Relaxed structures: YInSc2Al2N6

Shear strain was applied to YInSc2Al2N6 between [001] and [010]. The strain is the decrease of the right angle between them, in hundredths of a radian. Indices refer to the conventional cell of the ordered crystal (Cm). Only the atoms relaxed in the strained cells.

YInSc2Al2N6 (Cm), relaxed in r2SCAN:
{"group": "Cm", "cell": {"a": 10.454, "b": 3.169, "c": 8.924, "beta": 115.26}, "sites": [["Al", "2a", 0.1659, 0, 0.8432], ["Al", "2a", 0.329, 0.5, 0.1562], ["In", "2a", 0.1654, 0, 0.3276], ["N", "2a", 0.0183, 0.5, 0.7645], ["N", "2a", 0.158, 0, 0.5907], ["N", "2a", 0.1763, 0, 0.0762], ["N", "2a", 0.3287, 0.5, 0.93], ["N", "2a", 0.3346, 0.5, 0.3987], ["N", "2a", 0.4854, 0, 0.2397], ["Sc", "2a", 0.0039, 0.5, 0.0081], ["Sc", "2a", 0.4984, 0, 0.4912], ["Y", "2a", 0.336, 0.5, 0.6738]]}

YInSc2Al2N6 (Cm), +1.5% shear strain between [001] and [010], relaxed in r2SCAN:
12
Lattice="-2.2441 -1.6011 -4.7265 -2.2203 1.5676 -4.7265 8.9249 0.0669 -0.0022" pbc="T T T"
N -0.106 -0.003 -7.96
Al -2.325 -0.015 -7.885
In 2.275 0.02 -7.891
N 4.567 0.039 -7.788
N 4.488 0.032 -4.866
Sc 2.301 0.015 -4.743
Sc 6.638 0.054 -4.692
N -0.048 -0.001 -4.554
N -0.14 -0.012 -1.62
Y 2.179 0.014 -1.551
N 4.628 0.04 -1.565
Al 6.768 0.051 -1.618

YInSc2Al2N6 (Cm), +1.5% shear strain between [001] and [010], relaxed in PBEsol:
12
Lattice="-2.2373 -1.5961 -4.704 -2.2136 1.5628 -4.704 8.8931 0.0667 0.0001" pbc="T T T"
N -0.122 -0.004 -7.926
In 2.257 0.02 -7.854
Al -2.299 -0.016 -7.843
N 4.548 0.039 -7.752
N 4.468 0.032 -4.849
Sc 2.291 0.014 -4.722
Sc 6.617 0.055 -4.66
N -0.048 -0.001 -4.541
N -0.131 -0.01 -1.606
Al 6.743 0.051 -1.608
Y 2.174 0.014 -1.539
N 4.602 0.039 -1.549

YInSc2Al2N6 (Cm), +3% shear strain between [001] and [010], relaxed in r2SCAN:
12
Lattice="-2.256 -1.6178 -4.7265 -2.2084 1.5508 -4.7265 8.9249 0.1338 -0.0022" pbc="T T T"
N -0.106 -0.007 -7.961
Al -2.325 -0.03 -7.886
In 2.275 0.04 -7.89
N 4.568 0.078 -7.788
N 4.488 0.064 -4.866
Sc 2.301 0.029 -4.743
Sc 6.638 0.109 -4.691
N -0.049 -0.003 -4.554
N -0.14 -0.024 -1.62
Y 2.178 0.029 -1.551
N 4.628 0.081 -1.565
Al 6.768 0.103 -1.619

YInSc2Al2N6 (Cm), +3% shear strain between [001] and [010], relaxed in PBEsol:
12
Lattice="-2.2491 -1.6128 -4.704 -2.2018 1.5461 -4.704 8.8931 0.1334 0.0001" pbc="T T T"
N -0.122 -0.007 -7.926
In 2.257 0.04 -7.853
Al -2.299 -0.032 -7.844
N 4.548 0.077 -7.752
N 4.468 0.065 -4.849
Sc 2.29 0.028 -4.721
Sc 6.617 0.111 -4.659
N -0.048 -0.003 -4.541
N -0.132 -0.02 -1.606
Al 6.743 0.103 -1.608
Y 2.174 0.028 -1.539
N 4.602 0.078 -1.549

YInSc2Al2N6 (Cm), +4.5% shear strain between [001] and [010], relaxed in r2SCAN:
12
Lattice="-2.2679 -1.6346 -4.7265 -2.1965 1.5341 -4.7265 8.9249 0.2007 -0.0022" pbc="T T T"
N -0.105 -0.01 -7.961
Al -2.324 -0.046 -7.886
In 2.275 0.061 -7.89
N 4.568 0.117 -7.788
N 4.489 0.095 -4.866
Sc 2.301 0.044 -4.742
Sc 6.638 0.163 -4.69
N -0.049 -0.004 -4.554
N -0.14 -0.037 -1.62
Y 2.177 0.043 -1.551
N 4.628 0.121 -1.565
Al 6.768 0.154 -1.619

YInSc2Al2N6 (Cm), +4.5% shear strain between [001] and [010], relaxed in PBEsol:
12
Lattice="-2.261 -1.6295 -4.704 -2.1899 1.5294 -4.704 8.8931 0.2001 0.0001" pbc="T T T"
N -0.121 -0.011 -7.926
In 2.257 0.059 -7.853
Al -2.299 -0.049 -7.844
N 4.549 0.116 -7.752
N 4.468 0.097 -4.849
Sc 2.29 0.041 -4.721
Sc 6.618 0.167 -4.659
N -0.048 -0.004 -4.541
N -0.132 -0.031 -1.607
Al 6.743 0.154 -1.608
Y 2.173 0.042 -1.538
N 4.602 0.118 -1.549
